Sn2HgSeTe2 (I4/mmm)

Sn2HgSeTe2 was modelled from Pb2CdSeTe2 (I4/mmm; itself made from PbTe by substitution) by replacing Cd by Hg, then replacing Pb by Sn.

How was it computed?
We optimised the atoms and lattice with plane-wave PBEsol in our DFT code, keeping the symmetry. For comparison we relaxed it with the hybrid HSE06 (our DFT code), the machine-learned potential SevenNet-l3i5 and r2SCAN (VASP).

Computing times, on virtual CPUs of a shared AMD EPYC server
Method | k-points | One run
PBEsol (our DFT code) | 8×8×8 | 34 s on 1 CPU
r2SCAN (VASP) | 8×8×8 | not given
HSE06 (our DFT code) | 7×7×7 | 42 s on 8 CPUs
SevenNet-l3i5 | n/a | under 1 s on 1 CPU
One run is the wall time to compute the 6-atom cell from scratch, at fixed geometry with those k-points, plus any analysis of its bands, orbitals and charges, which differs between methods.

A machine-learned potential finds that this structure, once disturbed, distorts and gains at least 19 meV per atom. HSE06 tends to make a metal's bands too wide and its moments too large, so a GGA is often nearer to measurement. The density of states is a broadened average over interpolated bands, and can be 20% or more from the value at the Fermi level itself.

Where are the atoms?
Tetragonal, I4/mmm (No. 139), with a = 4.360 Å, c = 17.879 Å
Se 2a (0, 0, 0)
Hg 2b (0, 0, 1/2)
Te 4e (0, 0, 0.3354)
Sn 4e (0, 0, 0.1571)

What is known of its stability?
At 0 K, PBEsol finds it unstable, with imaginary vibration at the zone centre (down to 26i cm⁻¹).

What does the calculation predict?
Property | PBEsol | HSE06 | SevenNet-l3i5 | r2SCAN
Formation energy (eV/atom) | −0.220 | −0.215 | −0.251 | −0.209
Volume per atom (Å³) | 28.32 | 29.74 | 31.03 | 29.78
Bulk modulus (GPa) | n/a | n/a | 24 | n/a
Density of states at E_F (states/eV per atom) | 0.30 | 0.12 | n/a | 0.22
Highest phonon at Γ (cm⁻¹) | 142 | n/a | 161 | n/a

It has no band gap in PBEsol. It has none in HSE06 either. GAM in the program VASP disagrees on the volume per atom, giving 35.45 Å³.